Crystal record: Ni2CuAl (P4/mmm)

The starting structure is a calculated one from the Open Quantum Materials Database.

Our DFT code relaxed the cell in r2SCAN, with our DFT code's soft PAW datasets, plane waves to 500 eV, Gaussian smearing of 0.1 eV. A copy was also relaxed with PBEsol (our DFT code).

Computing times, on virtual CPUs of a shared AMD EPYC server
Method | k-points | One run
r2SCAN (our DFT code) | 11×11×12 | 33 s on 1 CPU
PBEsol (our DFT code) | 11×11×12 | 21 s on 1 CPU
TM (VASP) | 11×11×12 | not given
r2SCAN+rVV10 (our DFT code) | 11×11×12 | 17 s on 1 CPU
HSE06 (our DFT code) | 9×9×10 | 31 s on 4 CPUs
RPA@r2SCAN (VASP) | n/a | not given
PBEsol+DMFT (w2dynamics) | 18×16×16 | not given
One run is the wall time to compute the 4-atom cell from scratch, at fixed geometry with those k-points, plus any analysis of its bands, orbitals and charges, which differs between methods. The RPA's time for a cell covers about twenty starts of its program, on the primitive cell and several k-meshes, which count as one run. DMFT's k-points and times are for primitive cells, which can have fewer atoms, and one run covers its bands and all the iterations of its loop.

The properties listed below are for a state with no moment on Ni. The plasma energy is the unscreened one, from the bands' slopes on the Fermi surface, which was sampled on a fine grid of its own, and not on the k-mesh. It is not the plasmon's energy, which is shifted by transitions between bands. Among metals that have been measured, Drude fits to optical data mostly come within 10% of such values for simple and noble metals. They are up to about 40% lower for transition metals and their compounds, and lower still for strongly correlated ones. The mean over directions is a root mean square. The resistivity is only the part that phonons cause in a perfect, ordered crystal, by the Boltzmann equation with harmonic phonons and no thermal expansion. In tests, half of 74 compounds measured 1.1 to 2 times r2SCAN's value, or 1.2 to 2.1 times PBEsol's, in part from their defects. A quarter measured more, carbides often several times as much, and a few about a third less than was computed. The mean over directions is the inverse of the mean conductivity, and is near a polycrystal's value.

The crystal is tetragonal (P4/mmm). Its primitive cell in fractional coordinates:
a, b, c = 3.665, 3.665, 3.335 Å; α, β, γ = 90°, 90°, 90°
Al 0.5 0.5 0
Ni 0 0.5 0.5
Ni 0.5 0 0.5
Cu 0 0 0

At 0 K, r2SCAN finds no imaginary vibration in a supercell of 256 atoms. The RPA's numerical error is about 5 meV per atom in a crystal with a clear gap and 15 in one without, or at times three times that, so it doesn't resolve smaller differences. Its formation energies count from magnetic elements whose own energies can be 0.1 to 0.2 eV per atom off. In RPA@r2SCAN (VASP), at the r2SCAN geometry, this crystal's formation energy from the elements is −0.353 eV/atom.

Property | r2SCAN | PBEsol
Formation energy (eV/atom) | −0.388 | −0.415
Volume per atom (Å³) | 11.20 | 11.14
Resistivity from phonons at 300 K (mean over directions), in μΩ cm | 8.7 | 8.8
Drude plasma energy (mean over directions), in eV | 4.06 | 3.90

It has no band gap in r2SCAN, and the states at the Fermi level are mainly Ni d. It has none in HSE06 either. The force field EAM disagrees on the volume per atom, giving 12.46 Å³. Dynamical mean-field theory (PBEsol+DMFT in w2dynamics; U = 8.5 eV and J = 0.93 eV on Ni d) describes the paramagnet at 600 K. Such results depend on U and J. The paramagnet is a Fermi liquid. It has a mass enhancement of 1.2 and no large unscreened d moment.

The measured formation enthalpy is −0.4032 eV/atom (Yin et al., 2016; on samples of about this composition whose sites are disordered; it is an enthalpy at finite temperature), while r2SCAN gives −0.388 eV/atom.